Relaxed structures: Nb2RuAl3

In Nb2RuAl3, every Nb atom was replaced by Mo, Ta or W. Each began in the structure of Nb2RuAl3, and the atoms and the lattice relaxed within its symmetry.

Mo2RuAl3 (P63/mmc), relaxed in PBEsol:
{"group": "P6_3/mmc", "cell": {"a": 5.092, "c": 7.643}, "sites": [["Al", "6h", 0.1706, 0.3413, 0.75], ["Mo", "4f", "1/3", "2/3", 0.0753], ["Ru", "2a", 0, 0, 0]]}

Mo2RuAl3 (P63/mmc), held on the lattice of Nb2RuAl3, relaxed in r2SCAN:
{"group": "P6_3/mmc", "cell": {"a": 5.175, "c": 7.994}, "sites": [["Al", "6h", 0.1688, 0.3377, 0.75], ["Mo", "4f", "1/3", "2/3", 0.0812], ["Ru", "2a", 0, 0, 0]]}

Mo2RuAl3 (P63/mmc), held on the lattice of Nb2RuAl3, relaxed in PBEsol:
{"group": "P6_3/mmc", "cell": {"a": 5.162, "c": 7.928}, "sites": [["Al", "6h", 0.1693, 0.3385, 0.75], ["Mo", "4f", "1/3", "2/3", 0.0797], ["Ru", "2a", 0, 0, 0]]}
